Relaxed structures: ZrSn3S4Se4

In ZrSn3S4Se4, one Sn atom in 6 (next to 2 S and 4 Se) was replaced by Al or In. All runs used one cell of 24 atoms, in which the atoms and the lattice relaxed.

ZrSn3S4Se4 (Cm), relaxed in r2SCAN (VASP):
{"group": "Cm", "cell": {"a": 13.004, "b": 7.589, "c": 7.564, "beta": 124.5}, "sites": [["S", "2a", 0.1225, 0.5, 0.8511], ["S", "2a", 0.1399, 0, 0.3975], ["S", "4b", 0.3679, 0.24, 0.8709], ["Se", "2a", 0.1219, 0, 0.8735], ["Se", "2a", 0.1256, 0.5, 0.3677], ["Se", "4b", 0.3733, 0.2524, 0.3764], ["Sn", "2a", 0.3717, 0, 0.1253], ["Sn", "4b", 0.1239, 0.245, 0.6159], ["Zr", "2a", 0.3882, 0, 0.6583]]}

ZrSn3S4Se4 (Cm), relaxed in PBEsol (VASP):
{"group": "Cm", "cell": {"a": 12.833, "b": 7.528, "c": 7.46, "beta": 124.11}, "sites": [["S", "2a", 0.1256, 0.5, 0.8556], ["S", "2a", 0.1429, 0, 0.3938], ["S", "4b", 0.3686, 0.2435, 0.8714], ["Se", "2a", 0.1188, 0, 0.8734], ["Se", "2a", 0.1256, 0.5, 0.3608], ["Se", "4b", 0.3706, 0.2548, 0.3784], ["Sn", "2a", 0.37, 0, 0.1254], ["Sn", "4b", 0.1229, 0.2439, 0.6118], ["Zr", "2a", 0.3929, 0, 0.6677]]}

ZrSn3S4Se4 (Cm), relaxed in N12 (VASP):
{"group": "Cm", "cell": {"a": 12.861, "b": 7.537, "c": 7.476, "beta": 124.22}, "sites": [["S", "2a", 0.1233, 0.5, 0.8483], ["S", "2a", 0.1447, 0, 0.3999], ["S", "4b", 0.366, 0.2393, 0.8691], ["Se", "2a", 0.1208, 0, 0.8716], ["Se", "2a", 0.1242, 0.5, 0.3636], ["Se", "4b", 0.3725, 0.2511, 0.3797], ["Sn", "2a", 0.3705, 0, 0.1265], ["Sn", "4b", 0.1227, 0.2431, 0.6111], ["Zr", "2a", 0.394, 0, 0.6706]]}

Al substituting for Sn (next to 2 S and 4 Se) in ZrSn3S4Se4 (Cm), 1 in 6, relaxed in r2SCAN (VASP):
24
Lattice="0 7.3945 0 -6.5736 -3.6973 0.0068 -2.2056 -3.6973 12.3567" pbc="T T T"
S -2.371 0 0.708
Se -2.116 3.697 0.787
S -5.513 -1.774 0.889
S -5.513 1.774 0.889
Al -6.488 0 2.23
Sn -3.239 -1.825 2.306
Sn -3.239 1.825 2.306
Se -4.46 0 3.805
Se -1.017 1.921 3.828
S -4.295 3.697 3.805
Se -1.017 5.474 3.828
Zr -2.373 3.697 5.448
Se -6.542 -3.697 6.88
S -6.727 0 6.93
S -3.238 -1.876 7.001
S -3.238 1.876 7.001
Sn -7.633 -5.569 8.474
Sn -4.358 -3.697 8.484
Sn -7.633 -1.825 8.474
S -2.098 0 9.94
Se -5.487 -1.83 10.081
Se -5.487 1.83 10.081
Se -2.206 3.697 10.068
Zr -6.859 -3.697 11.76

Al substituting for Sn (next to 2 S and 4 Se) in ZrSn3S4Se4 (Cm), 1 in 6, relaxed in PBEsol (VASP):
24
Lattice="0 7.3107 0 -6.5191 -3.6553 -0.0018 -2.1713 -3.6553 12.1838" pbc="T T T"
S -2.345 0 0.647
Se -2.082 3.655 0.733
S -5.475 -1.789 0.864
S -5.475 1.789 0.864
Al -6.437 0 2.196
Sn -3.193 -1.798 2.272
Sn -3.193 1.798 2.272
Se -4.432 0 3.78
Se -0.981 1.881 3.806
S -4.289 3.655 3.754
Se -0.981 5.43 3.806
Zr -2.383 3.655 5.373
Se -6.467 -3.655 6.728
S -6.651 0 6.778
S -3.203 -1.821 6.884
S -3.203 1.821 6.884
Sn -7.542 -5.511 8.346
Sn -7.542 -1.8 8.346
Sn -4.307 -3.655 8.36
S -2.098 0 9.807
Se -5.416 -1.789 9.974
Se -5.416 1.789 9.974
Se -2.176 3.655 9.961
Zr -6.826 -3.655 11.592

Al substituting for Sn (next to 2 S and 4 Se) in ZrSn3S4Se4 (Cm), 1 in 6, relaxed in N12 (VASP):
24
Lattice="0 7.3219 0 -6.516 -3.661 -0.0009 -2.172 -3.661 12.2223" pbc="T T T"
S -2.386 0 0.665
Se -2.082 3.661 0.761
S -5.468 -1.763 0.882
S -5.468 1.763 0.882
Al -6.414 0 2.182
Sn -3.174 -1.8 2.279
Sn -3.174 1.8 2.279
S -4.246 3.661 3.742
Se -4.417 0 3.752
Se -0.986 1.938 3.8
Se -0.986 5.384 3.8
Zr -2.414 3.661 5.41
Se -6.468 -3.661 6.785
S -6.69 0 6.819
S -3.191 -1.853 6.926
S -3.191 1.853 6.926
Sn -7.535 -5.521 8.373
Sn -4.31 -3.661 8.392
Sn -7.535 -1.801 8.373
S -2.059 0 9.821
Se -5.432 -1.822 9.991
Se -5.432 1.822 9.991
Se -2.175 3.661 9.957
Zr -6.849 -3.661 11.645

In substituting for Sn (next to 2 S and 4 Se) in ZrSn3S4Se4 (Cm), 1 in 6, relaxed in r2SCAN (VASP):
24
Lattice="0 7.4085 0 -6.7076 -3.7042 0.0536 -2.3349 -3.7042 12.414" pbc="T T T"
S -5.503 -1.86 0.825
S -2.415 0 0.756
S -5.503 1.86 0.825
Se -2.257 3.704 0.77
Sn -3.343 -1.826 2.328
In -6.693 0 2.323
Sn -3.343 1.826 2.328
S -4.398 3.704 3.829
Se -4.502 0 3.889
Se -1.19 1.822 3.943
Se -1.19 5.586 3.943
Zr -2.502 3.704 5.499
Se -6.741 -3.704 6.969
S -6.962 0 6.992
S -3.359 -1.895 7.071
S -3.359 1.895 7.071
Sn -4.493 -3.704 8.547
Sn -7.842 -5.58 8.557
Sn -7.842 -1.828 8.557
S -2.149 0 9.992
Se -5.651 -1.844 10.128
Se -5.651 1.844 10.128
Se -2.286 3.704 10.104
Zr -7.002 -3.704 11.826

In substituting for Sn (next to 2 S and 4 Se) in ZrSn3S4Se4 (Cm), 1 in 6, relaxed in PBEsol (VASP):
24
Lattice="0 7.3145 0 -6.6602 -3.6572 0.0453 -2.3045 -3.6572 12.2324" pbc="T T T"
S -2.391 0 0.685
Se -2.228 3.657 0.71
S -5.472 -1.875 0.802
S -5.472 1.875 0.802
Sn -3.302 -1.797 2.291
In -6.643 0 2.28
Sn -3.302 1.797 2.291
S -4.391 3.657 3.782
Se -4.478 0 3.862
Se -1.163 1.769 3.915
Se -1.163 5.545 3.915
Zr -2.507 3.657 5.42
Se -6.667 -3.657 6.812
S -6.892 0 6.827
S -3.328 -1.838 6.955
S -3.328 1.838 6.955
Sn -7.761 -5.514 8.42
Sn -4.447 -3.657 8.425
Sn -7.761 -1.8 8.42
S -2.15 0 9.855
Se -5.595 -1.797 10.015
Se -5.595 1.797 10.015
Se -2.258 3.657 9.994
Zr -6.98 -3.657 11.654

In substituting for Sn (next to 2 S and 4 Se) in ZrSn3S4Se4 (Cm), 1 in 6, relaxed in N12 (VASP):
24
Lattice="0 7.3299 0 -6.6752 -3.665 0.0658 -2.3471 -3.665 12.2925" pbc="T T T"
S -2.431 0 0.724
S -5.463 -1.843 0.83
S -5.463 1.843 0.83
Se -2.243 3.665 0.755
Sn -3.308 -1.799 2.307
In -6.654 0 2.299
Sn -3.308 1.799 2.307
Se -4.483 0 3.849
S -4.384 3.665 3.779
Se -1.202 1.829 3.931
Se -1.202 5.501 3.931
Zr -2.583 3.665 5.468
Se -6.714 -3.665 6.9
S -6.985 0 6.898
S -3.349 -1.873 7.017
S -3.349 1.873 7.017
Sn -7.795 -5.529 8.479
Sn -4.481 -3.665 8.476
Sn -7.795 -1.8 8.479
S -2.13 0 9.882
Se -2.28 3.665 10.003
Se -5.642 -1.832 10.057
Se -5.642 1.832 10.057
Zr -7.033 -3.665 11.732
